Relaxed structures: BeZnS2

Biaxial strain was applied to BeZnS2 in the (0001) plane. Positive strain is tensile. Indices refer to the conventional cell of the ordered crystal (R3m). On the cubic axes of the simpler crystal in which Be and Zn aren't told apart, (0001) is of the type {111}. The atoms and the rest of the lattice relaxed, so that the only stress is the imposed one.

BeZnS2 (R3m), relaxed in r2SCAN (VASP):
{"group": "R3m", "cell": {"a": 3.63, "c": 17.865}, "sites": [["Be", "3a", 0, 0, 0.4995], ["S", "3a", 0, 0, 0.1298], ["S", "3a", 0, 0, 0.6164], ["Zn", "3a", 0, 0, 0.0002]]}

BeZnS2 (R3m), relaxed in r2SCAN-L (VASP):
{"group": "R3m", "cell": {"a": 3.626, "c": 17.88}, "sites": [["Be", "3a", 0, 0, 0.5005], ["S", "3a", 0, 0, 0.384], ["S", "3a", 0, 0, 0.87], ["Zn", "3a", 0, 0, 0.9996]]}

BeZnS2 (R3m), relaxed in MS2 (VASP):
{"group": "R3m", "cell": {"a": 3.611, "c": 17.836}, "sites": [["Be", "3a", 0, 0, 0.4994], ["S", "3a", 0, 0, 0.1301], ["S", "3a", 0, 0, 0.616], ["Zn", "3a", 0, 0, 0.0005]]}

BeZnS2 (R3m), -1.6% biaxial strain in the (0001) plane, relaxed in r2SCAN (VASP):
{"group": "R3m", "cell": {"a": 3.572, "c": 18.014}, "sites": [["Be", "3a", 0, 0, 0.5003], ["S", "3a", 0, 0, 0.3844], ["S", "3a", 0, 0, 0.8706], ["Zn", "3a", 0, 0, 0.9988]]}

BeZnS2 (R3m), -1.6% biaxial strain in the (0001) plane, relaxed in PBEsol (Quantum ESPRESSO):
{"group": "R3m", "cell": {"a": 3.547, "c": 17.907}, "sites": [["Be", "3a", 0, 0, 0.5006], ["S", "3a", 0, 0, 0.3847], ["S", "3a", 0, 0, 0.8703], ["Zn", "3a", 0, 0, 0.9985]]}

BeZnS2 (R3m), -1.6% biaxial strain in the (0001) plane, relaxed in r2SCAN-L (VASP):
{"group": "R3m", "cell": {"a": 3.568, "c": 18.016}, "sites": [["Be", "3a", 0, 0, 0.5003], ["S", "3a", 0, 0, 0.3848], ["S", "3a", 0, 0, 0.8704], ["Zn", "3a", 0, 0, 0.9987]]}

BeZnS2 (R3m), -1.6% biaxial strain in the (0001) plane, relaxed in MS2 (VASP):
{"group": "R3m", "cell": {"a": 3.553, "c": 17.978}, "sites": [["Be", "3a", 0, 0, 0.5003], ["S", "3a", 0, 0, 0.3847], ["S", "3a", 0, 0, 0.8703], ["Zn", "3a", 0, 0, 0.9988]]}

BeZnS2 (R3m), -0.8% biaxial strain in the (0001) plane, relaxed in r2SCAN (VASP):
{"group": "R3m", "cell": {"a": 3.601, "c": 17.938}, "sites": [["Be", "3a", 0, 0, 0.5004], ["S", "3a", 0, 0, 0.384], ["S", "3a", 0, 0, 0.8704], ["Zn", "3a", 0, 0, 0.9994]]}

BeZnS2 (R3m), -0.8% biaxial strain in the (0001) plane, relaxed in PBEsol (Quantum ESPRESSO):
{"group": "R3m", "cell": {"a": 3.575, "c": 17.828}, "sites": [["Be", "3a", 0, 0, 0.5007], ["S", "3a", 0, 0, 0.3842], ["S", "3a", 0, 0, 0.8701], ["Zn", "3a", 0, 0, 0.9991]]}

BeZnS2 (R3m), -0.8% biaxial strain in the (0001) plane, relaxed in r2SCAN-L (VASP):
{"group": "R3m", "cell": {"a": 3.597, "c": 17.948}, "sites": [["Be", "3a", 0, 0, 0.4996], ["S", "3a", 0, 0, 0.1298], ["S", "3a", 0, 0, 0.6156], ["Zn", "3a", 0, 0, 0.0008]]}

BeZnS2 (R3m), -0.8% biaxial strain in the (0001) plane, relaxed in MS2 (VASP):
{"group": "R3m", "cell": {"a": 3.582, "c": 17.915}, "sites": [["Be", "3a", 0, 0, 0.4995], ["S", "3a", 0, 0, 0.1299], ["S", "3a", 0, 0, 0.6156], ["Zn", "3a", 0, 0, 0.0009]]}

BeZnS2 (R3m), +0.8% biaxial strain in the (0001) plane, relaxed in r2SCAN (VASP):
{"group": "R3m", "cell": {"a": 3.659, "c": 17.795}, "sites": [["Be", "3a", 0, 0, 0.5006], ["S", "3a", 0, 0, 0.3832], ["S", "3a", 0, 0, 0.87], ["Zn", "3a", 0, 0, 0.0003]]}

BeZnS2 (R3m), +0.8% biaxial strain in the (0001) plane, relaxed in PBEsol (Quantum ESPRESSO):
{"group": "R3m", "cell": {"a": 3.633, "c": 17.676}, "sites": [["Be", "3a", 0, 0, 0.499], ["S", "3a", 0, 0, 0.1304], ["S", "3a", 0, 0, 0.6166], ["Zn", "3a", 0, 0, 0.9999]]}

BeZnS2 (R3m), +0.8% biaxial strain in the (0001) plane, relaxed in r2SCAN-L (VASP):
{"group": "R3m", "cell": {"a": 3.655, "c": 17.807}, "sites": [["Be", "3a", 0, 0, 0.5006], ["S", "3a", 0, 0, 0.3836], ["S", "3a", 0, 0, 0.8698], ["Zn", "3a", 0, 0, 0.0001]]}

BeZnS2 (R3m), +0.8% biaxial strain in the (0001) plane, relaxed in MS2 (VASP):
{"group": "R3m", "cell": {"a": 3.64, "c": 17.744}, "sites": [["Be", "3a", 0, 0, 0.4993], ["S", "3a", 0, 0, 0.1303], ["S", "3a", 0, 0, 0.6164], ["Zn", "3a", 0, 0, 0]]}

BeZnS2 (R3m), +1.6% biaxial strain in the (0001) plane, relaxed in r2SCAN (VASP):
{"group": "R3m", "cell": {"a": 3.688, "c": 17.726}, "sites": [["Be", "3a", 0, 0, 0.5007], ["S", "3a", 0, 0, 0.3828], ["S", "3a", 0, 0, 0.8698], ["Zn", "3a", 0, 0, 0.0008]]}

BeZnS2 (R3m), +1.6% biaxial strain in the (0001) plane, relaxed in PBEsol (Quantum ESPRESSO):
{"group": "R3m", "cell": {"a": 3.662, "c": 17.602}, "sites": [["Be", "3a", 0, 0, 0.4989], ["S", "3a", 0, 0, 0.1306], ["S", "3a", 0, 0, 0.617], ["Zn", "3a", 0, 0, 0.9994]]}

BeZnS2 (R3m), +1.6% biaxial strain in the (0001) plane, relaxed in r2SCAN-L (VASP):
{"group": "R3m", "cell": {"a": 3.684, "c": 17.723}, "sites": [["Be", "3a", 0, 0, 0.5006], ["S", "3a", 0, 0, 0.3832], ["S", "3a", 0, 0, 0.8696], ["Zn", "3a", 0, 0, 0.0006]]}

BeZnS2 (R3m), +1.6% biaxial strain in the (0001) plane, relaxed in MS2 (VASP):
{"group": "R3m", "cell": {"a": 3.669, "c": 17.672}, "sites": [["Be", "3a", 0, 0, 0.5008], ["S", "3a", 0, 0, 0.3833], ["S", "3a", 0, 0, 0.8695], ["Zn", "3a", 0, 0, 0.0005]]}

BeZnS2 (R3m), +1.6% biaxial strain in the (0001) plane, other dimensions held, relaxed in r2SCAN (VASP):
{"group": "R3m", "cell": {"a": 3.688, "c": 17.866}, "sites": [["Be", "3a", 0, 0, 0.5005], ["S", "3a", 0, 0, 0.383], ["S", "3a", 0, 0, 0.87], ["Zn", "3a", 0, 0, 0.0006]]}

BeZnS2 (R3m), +1.6% biaxial strain in the (0001) plane, other dimensions held, relaxed in PBEsol (Quantum ESPRESSO):
{"group": "R3m", "cell": {"a": 3.662, "c": 17.751}, "sites": [["Be", "3a", 0, 0, 0.4992], ["S", "3a", 0, 0, 0.1303], ["S", "3a", 0, 0, 0.6168], ["Zn", "3a", 0, 0, 0.9996]]}

BeZnS2 (R3m), +1.6% biaxial strain in the (0001) plane, other dimensions held, relaxed in r2SCAN-L (VASP):
{"group": "R3m", "cell": {"a": 3.684, "c": 17.88}, "sites": [["Be", "3a", 0, 0, 0.5005], ["S", "3a", 0, 0, 0.3834], ["S", "3a", 0, 0, 0.8699], ["Zn", "3a", 0, 0, 0.0003]]}

BeZnS2 (R3m), +1.6% biaxial strain in the (0001) plane, other dimensions held, relaxed in MS2 (VASP):
{"group": "R3m", "cell": {"a": 3.669, "c": 17.84}, "sites": [["Be", "3a", 0, 0, 0.5005], ["S", "3a", 0, 0, 0.3835], ["S", "3a", 0, 0, 0.8698], ["Zn", "3a", 0, 0, 0.0004]]}
